Relaxed structures: MoAlB4

In MoAlB4, every Al atom was replaced by Si, Zn or Ga. Each began in the structure of MoAlB4, and the atoms and the lattice relaxed within its symmetry.

MoAlB4 (Immm), relaxed in BEEF-vdW (VASP):
{"group": "Immm", "cell": {"a": 2.98, "b": 5.16, "c": 6.737}, "sites": [["Al", "2c", 0, 0, 0.5], ["B", "8l", 0, 0.336, 0.2444], ["Mo", "2a", 0, 0, 0]]}

MoSiB4 (Immm), unstable to distortion according to a learned potential, relaxed in BEEF-vdW (VASP):
{"group": "Immm", "cell": {"a": 2.948, "b": 5.326, "c": 6.69}, "sites": [["B", "8l", 0, 0.3391, 0.2383], ["Mo", "2a", 0, 0, 0], ["Si", "2c", 0, 0, 0.5]]}

MoSiB4 (Immm), unstable to distortion according to a learned potential, relaxed in r2SCAN (our DFT code):
{"group": "Immm", "cell": {"a": 2.94, "b": 5.305, "c": 6.679}, "sites": [["B", "8l", 0, 0.3391, 0.2384], ["Mo", "2a", 0, 0, 0], ["Si", "2c", 0, 0, 0.5]]}

MoSiB4 (Immm), unstable to distortion according to a learned potential, relaxed in HSE06 (our DFT code):
{"group": "Immm", "cell": {"a": 2.931, "b": 5.308, "c": 6.634}, "sites": [["B", "8l", 0, 0.3394, 0.2391], ["Mo", "2a", 0, 0, 0], ["Si", "2c", 0, 0, 0.5]]}

MoZnB4 (Immm), relaxed in BEEF-vdW (VASP):
{"group": "Immm", "cell": {"a": 3.005, "b": 5.218, "c": 6.854}, "sites": [["B", "8l", 0, 0.3373, 0.2484], ["Mo", "2a", 0, 0, 0], ["Zn", "2c", 0, 0, 0.5]]}

MoZnB4 (Immm), relaxed in r2SCAN (our DFT code):
{"group": "Immm", "cell": {"a": 2.996, "b": 5.203, "c": 6.806}, "sites": [["B", "8l", 0, 0.3376, 0.2481], ["Mo", "2a", 0, 0, 0], ["Zn", "2c", 0, 0, 0.5]]}

MoZnB4 (Immm), relaxed in HSE06 (our DFT code):
{"group": "Immm", "cell": {"a": 2.983, "b": 5.205, "c": 6.782}, "sites": [["B", "8l", 0, 0.3384, 0.2476], ["Mo", "2a", 0, 0, 0], ["Zn", "2c", 0, 0, 0.5]]}

MoGaB4 (Immm), relaxed in BEEF-vdW (VASP):
{"group": "Immm", "cell": {"a": 2.986, "b": 5.25, "c": 6.967}, "sites": [["B", "8l", 0, 0.337, 0.2465], ["Ga", "2c", 0, 0, 0.5], ["Mo", "2a", 0, 0, 0]]}

MoGaB4 (Immm), relaxed in r2SCAN (our DFT code):
{"group": "Immm", "cell": {"a": 2.978, "b": 5.203, "c": 6.95}, "sites": [["B", "8l", 0, 0.3368, 0.2465], ["Ga", "2c", 0, 0, 0.5], ["Mo", "2a", 0, 0, 0]]}

MoGaB4 (Immm), relaxed in HSE06 (our DFT code):
{"group": "Immm", "cell": {"a": 2.967, "b": 5.21, "c": 6.893}, "sites": [["B", "8l", 0, 0.3372, 0.2466], ["Ga", "2c", 0, 0, 0.5], ["Mo", "2a", 0, 0, 0]]}

MoSiB4 (Immm), held on the lattice of MoAlB4, relaxed in PBEsol (our DFT code):
{"group": "Immm", "cell": {"a": 2.969, "b": 5.145, "c": 6.659}, "sites": [["B", "8l", 0, 0.3373, 0.24], ["Mo", "2a", 0, 0, 0], ["Si", "2c", 0, 0, 0.5]]}

MoSiB4 (Immm), held on the lattice of MoAlB4, relaxed in BEEF-vdW (VASP):
{"group": "Immm", "cell": {"a": 2.98, "b": 5.159, "c": 6.737}, "sites": [["B", "8l", 0, 0.3373, 0.2396], ["Mo", "2a", 0, 0, 0], ["Si", "2c", 0, 0, 0.5]]}

MoSiB4 (Immm), held on the lattice of MoAlB4, relaxed in r2SCAN (our DFT code):
{"group": "Immm", "cell": {"a": 2.973, "b": 5.139, "c": 6.716}, "sites": [["B", "8l", 0, 0.3373, 0.2398], ["Mo", "2a", 0, 0, 0], ["Si", "2c", 0, 0, 0.5]]}

MoSiB4 (Immm), held on the lattice of MoAlB4, relaxed in HSE06 (our DFT code):
{"group": "Immm", "cell": {"a": 2.965, "b": 5.134, "c": 6.674}, "sites": [["B", "8l", 0, 0.3376, 0.2402], ["Mo", "2a", 0, 0, 0], ["Si", "2c", 0, 0, 0.5]]}
